Magnetic moments of ErNi2Sn (P63/mmc)

The starting structure is that of ErRh2Ge (P63/mmc), with Rh replaced by Ni, and Ge replaced by Sn.

VASP relaxed the atoms and the lattice in PBE, with PBE PAW potentials (Ni_pv, Sn_d, Er_3), a 520 eV cutoff, Gaussian smearing of 0.1 eV and 6×6×2 k-points along the computed cell's own vectors. The spins are collinear and spin–orbit coupling is left out, so no moment has an orbital part. An atom's moment is the part within a sphere round it, so the atoms' moments needn't add up to the cell's.

Computing times, on virtual CPUs of a shared Intel Xeon server
Method | k-points | Work | Runs | Total CPU time
PBE (VASP) | 6×6×2 | 1 cell of 24 atoms, relaxed | 4 | 7.2 h
A total includes any relaxation, mostly from another method's geometry, and further runs for band edges, spin states, other properties or references, whose cells and meshes can differ.

The 4f electrons of Er are frozen in the core, as in Er³⁺, so no computed moment includes theirs. By Hund's rules the free ion has 9 μB, from spin and orbit together, and a crystal's field can lower that. The PBE formation energy is against the pure elements, each relaxed by the same method, and has no fitted corrections. In a test on known compounds, such values lay typically 0.05 eV per atom from measured enthalpies, and over 0.18 in one case of ten. It doesn't show whether the crystal is stable against other compounds.

The crystal is hexagonal, P63/mmc (No. 194), with a = 5.396 Å, c = 16.437 Å. These and the sites are of the conventional cell, and the computed one has 24 atoms.

Element | Site | Position | Spin moment in PBE, without the 4f electrons of Er (μB)
Ni | 12k | 0.1727, 0.3453, 0.1230 | 0.00
Sn | 2b | 0, 0, 1/4 | 0.00
Sn | 2c | 1/3, 2/3, 1/4 | 0.00
Sn | 2a | 0, 0, 0 | 0.00
Er | 4f | 2/3, 1/3, 0.0425 | 0.00
Er | 2d | 2/3, 1/3, 1/4 | 0.00

Property | Method and value
Net spin moment of the 24-atom cell, without the 4f electrons of Er | PBE gives 0.00 μB
Formation energy | PBE gives −0.420 eV/atom
Volume | PBE gives 17.27 Å³ per atom

In PBE the state given has no atom with a moment of 0.1 μB or more, and no gap or one of under 0.1 eV. Its spins started with sizes of 1.5 μB on Ni. The crystal was first relaxed from a start with parallel spins, and two other patterns of signs were then tried at that geometry. Both ended with much the same moments as the first. An order that wasn't tried may lie lower. The relaxation kept the symmetry of the atoms and their starting spins. Any distortions of under 0.02 Å were then averaged out.